Relaxed structures: La5Ge2Te

In La5Ge2Te, one Ge atom in 8 (site 2 of 2) was replaced by Al, Sn or Bi. All runs used one cell of 32 atoms, in which the atoms and the lattice relaxed.

La5Ge2Te (Fmmm), relaxed in r2SCAN:
{"group": "Fmmm", "cell": {"a": 11.817, "b": 11.818, "c": 14.064}, "sites": [["Ge", "8g", 0.1564, 0, 0], ["Ge", "8h", 0, 0.1569, 0.5], ["La", "8e", 0.25, 0.25, 0], ["La", "16m", 0, 0.1452, 0.1389], ["La", "16n", 0.1453, 0, 0.3615], ["Te", "8f", 0.25, 0.25, 0.25]]}

La5Ge2Te (Fmmm), relaxed in HSE06:
{"group": "Fmmm", "cell": {"a": 11.77, "b": 11.771, "c": 14.126}, "sites": [["Ge", "8g", 0.1526, 0, 0], ["Ge", "8h", 0, 0.1531, 0.5], ["La", "8e", 0.25, 0.25, 0], ["La", "16m", 0, 0.15, 0.1391], ["La", "16n", 0.1499, 0, 0.3612], ["Te", "8f", 0.25, 0.25, 0.25]]}

Al substituting for Ge (site 2 of 2) in La5Ge2Te (Fmmm), 1 in 8, relaxed in r2SCAN:
{"group": "Amm2", "cell": {"a": 11.993, "b": 13.929, "c": 11.779}, "sites": [["Al", "2b", 0.5, 0, 0.1298], ["Ge", "2a", 0, 0, 0.5839], ["Ge", "2a", 0, 0, 0.9148], ["Ge", "2b", 0.5, 0, 0.3716], ["Ge", "4c", 0.158, 0, 0.2499], ["Ge", "4c", 0.3462, 0, 0.7482], ["La", "4c", 0.2491, 0, 0.0013], ["La", "4c", 0.2506, 0, 0.4972], ["La", "4d", 0, 0.1412, 0.112], ["La", "4d", 0, 0.1418, 0.3889], ["La", "4e", 0.5, 0.1315, 0.9075], ["La", "4e", 0.5, 0.1347, 0.5891], ["La", "8f", 0.1406, 0.1311, 0.7493], ["La", "8f", 0.3385, 0.1542, 0.2523], ["Te", "8f", 0.248, 0.2499, 0.5013]]}

Al substituting for Ge (site 2 of 2) in La5Ge2Te (Fmmm), 1 in 8, relaxed in PBEsol:
{"group": "Amm2", "cell": {"a": 11.665, "b": 13.694, "c": 11.572}, "sites": [["Al", "2b", 0.5, 0, 0.1322], ["Ge", "2a", 0, 0, 0.5905], ["Ge", "2a", 0, 0, 0.9089], ["Ge", "2b", 0.5, 0, 0.3703], ["Ge", "4c", 0.1518, 0, 0.2492], ["Ge", "4c", 0.3535, 0, 0.7478], ["La", "4c", 0.2509, 0, 0.0002], ["La", "4c", 0.2518, 0, 0.4978], ["La", "4d", 0, 0.144, 0.3951], ["La", "4d", 0, 0.1441, 0.1051], ["La", "4e", 0.5, 0.1364, 0.9101], ["La", "4e", 0.5, 0.1395, 0.5857], ["La", "8f", 0.1468, 0.1352, 0.7501], ["La", "8f", 0.3362, 0.155, 0.2526], ["Te", "8f", 0.2475, 0.2499, 0.0014]]}

Al substituting for Ge (site 2 of 2) in La5Ge2Te (Fmmm), 1 in 8, relaxed in HSE06:
{"group": "Amm2", "cell": {"a": 11.947, "b": 13.959, "c": 11.746}, "sites": [["Al", "2b", 0.5, 0, 0.1319], ["Ge", "2a", 0, 0, 0.5848], ["Ge", "2a", 0, 0, 0.9134], ["Ge", "2b", 0.5, 0, 0.3706], ["Ge", "4c", 0.1552, 0, 0.2499], ["Ge", "4c", 0.3496, 0, 0.748], ["La", "4c", 0.2482, 0, 0.001], ["La", "4c", 0.2503, 0, 0.4974], ["La", "4d", 0, 0.1419, 0.1092], ["La", "4d", 0, 0.1428, 0.3923], ["La", "4e", 0.5, 0.1322, 0.9102], ["La", "4e", 0.5, 0.1364, 0.5856], ["La", "8f", 0.1441, 0.1306, 0.749], ["La", "8f", 0.3361, 0.1536, 0.2526], ["Te", "8f", 0.2491, 0.25, 0.5014]]}

Sn substituting for Ge (site 2 of 2) in La5Ge2Te (Fmmm), 1 in 8, relaxed in r2SCAN:
{"group": "Amm2", "cell": {"a": 11.915, "b": 14.062, "c": 11.853}, "sites": [["Ge", "2a", 0, 0, 0.5863], ["Ge", "2a", 0, 0, 0.9119], ["Ge", "2b", 0.5, 0, 0.3956], ["Ge", "4c", 0.1561, 0, 0.2492], ["Ge", "4c", 0.3434, 0, 0.7469], ["La", "4c", 0.2471, 0, 0.9991], ["La", "4c", 0.2502, 0, 0.4982], ["La", "4d", 0, 0.1404, 0.1101], ["La", "4d", 0, 0.1412, 0.3915], ["La", "4e", 0.5, 0.1362, 0.8895], ["La", "4e", 0.5, 0.1383, 0.5987], ["La", "8f", 0.1415, 0.1337, 0.7489], ["La", "8f", 0.3397, 0.1478, 0.2564], ["Sn", "2b", 0.5, 0, 0.1104], ["Te", "8f", 0.2489, 0.2493, 0.002]]}

Sn substituting for Ge (site 2 of 2) in La5Ge2Te (Fmmm), 1 in 8, relaxed in PBEsol:
{"group": "Amm2", "cell": {"a": 11.637, "b": 13.8, "c": 11.597}, "sites": [["Ge", "2a", 0, 0, 0.5922], ["Ge", "2a", 0, 0, 0.9063], ["Ge", "2b", 0.5, 0, 0.383], ["Ge", "4c", 0.1491, 0, 0.2489], ["Ge", "4c", 0.3536, 0, 0.748], ["La", "4c", 0.2481, 0, 0.9988], ["La", "4c", 0.2513, 0, 0.4981], ["La", "4d", 0, 0.1436, 0.1032], ["La", "4d", 0, 0.1437, 0.3972], ["La", "4e", 0.5, 0.1411, 0.5914], ["La", "4e", 0.5, 0.1416, 0.9007], ["La", "8f", 0.1479, 0.1359, 0.7493], ["La", "8f", 0.3349, 0.1516, 0.2549], ["Sn", "2b", 0.5, 0, 0.1211], ["Te", "8f", 0.2487, 0.2494, 0.002]]}

Sn substituting for Ge (site 2 of 2) in La5Ge2Te (Fmmm), 1 in 8, relaxed in HSE06:
{"group": "Amm2", "cell": {"a": 11.874, "b": 14.093, "c": 11.805}, "sites": [["Ge", "2a", 0, 0, 0.5865], ["Ge", "2a", 0, 0, 0.912], ["Ge", "2b", 0.5, 0, 0.3865], ["Ge", "4c", 0.1538, 0, 0.2494], ["Ge", "4c", 0.3481, 0, 0.7467], ["La", "4c", 0.2474, 0, 0.0001], ["La", "4c", 0.2503, 0, 0.4974], ["La", "4d", 0, 0.1414, 0.1083], ["La", "4d", 0, 0.1421, 0.3936], ["La", "4e", 0.5, 0.1355, 0.8981], ["La", "4e", 0.5, 0.1384, 0.5907], ["La", "8f", 0.1449, 0.1317, 0.7492], ["La", "8f", 0.335, 0.1502, 0.2553], ["Sn", "2b", 0.5, 0, 0.1203], ["Te", "8f", 0.2503, 0.2491, 0.002]]}

Bi substituting for Ge (site 2 of 2) in La5Ge2Te (Fmmm), 1 in 8, relaxed in r2SCAN:
{"group": "Amm2", "cell": {"a": 11.879, "b": 14.128, "c": 11.862}, "sites": [["Bi", "2b", 0.5, 0, 0.1045], ["Ge", "2a", 0, 0, 0.5873], ["Ge", "2a", 0, 0, 0.9102], ["Ge", "2b", 0.5, 0, 0.4025], ["Ge", "4c", 0.1558, 0, 0.2484], ["Ge", "4c", 0.3427, 0, 0.7472], ["La", "4c", 0.245, 0, 0.9974], ["La", "4c", 0.2502, 0, 0.4983], ["La", "4d", 0, 0.14, 0.1088], ["La", "4d", 0, 0.1408, 0.3924], ["La", "4e", 0.5, 0.1392, 0.6033], ["La", "4e", 0.5, 0.1394, 0.8826], ["La", "8f", 0.1424, 0.1348, 0.7485], ["La", "8f", 0.3399, 0.1464, 0.2592], ["Te", "8f", 0.2492, 0.2488, 0.0021]]}

Bi substituting for Ge (site 2 of 2) in La5Ge2Te (Fmmm), 1 in 8, relaxed in PBEsol:
{"group": "Amm2", "cell": {"a": 11.609, "b": 13.874, "c": 11.605}, "sites": [["Bi", "2b", 0.5, 0, 0.1107], ["Ge", "2a", 0, 0, 0.5945], ["Ge", "2a", 0, 0, 0.9033], ["Ge", "2b", 0.5, 0, 0.3943], ["Ge", "4c", 0.1474, 0, 0.2482], ["Ge", "4c", 0.353, 0, 0.7485], ["La", "4c", 0.2454, 0, 0.9972], ["La", "4c", 0.2506, 0, 0.4983], ["La", "4d", 0, 0.1432, 0.3988], ["La", "4d", 0, 0.1432, 0.1009], ["La", "4e", 0.5, 0.1424, 0.5968], ["La", "4e", 0.5, 0.1458, 0.8933], ["La", "8f", 0.149, 0.1374, 0.749], ["La", "8f", 0.3361, 0.1484, 0.2572], ["Te", "8f", 0.2494, 0.2491, 0.0021]]}

Bi substituting for Ge (site 2 of 2) in La5Ge2Te (Fmmm), 1 in 8, relaxed in HSE06:
{"group": "Amm2", "cell": {"a": 11.817, "b": 14.18, "c": 11.82}, "sites": [["Bi", "2b", 0.5, 0, 0.1087], ["Ge", "2a", 0, 0, 0.5895], ["Ge", "2a", 0, 0, 0.9085], ["Ge", "2b", 0.5, 0, 0.3992], ["Ge", "4c", 0.1514, 0, 0.2483], ["Ge", "4c", 0.3487, 0, 0.7478], ["La", "4c", 0.2455, 0, 0.9981], ["La", "4c", 0.2508, 0, 0.4978], ["La", "4d", 0, 0.1413, 0.3957], ["La", "4d", 0, 0.1414, 0.1046], ["La", "4e", 0.5, 0.1405, 0.5988], ["La", "4e", 0.5, 0.1411, 0.8899], ["La", "8f", 0.1483, 0.1337, 0.749], ["La", "8f", 0.3358, 0.146, 0.2575], ["Te", "8f", 0.2499, 0.249, 0.0016]]}
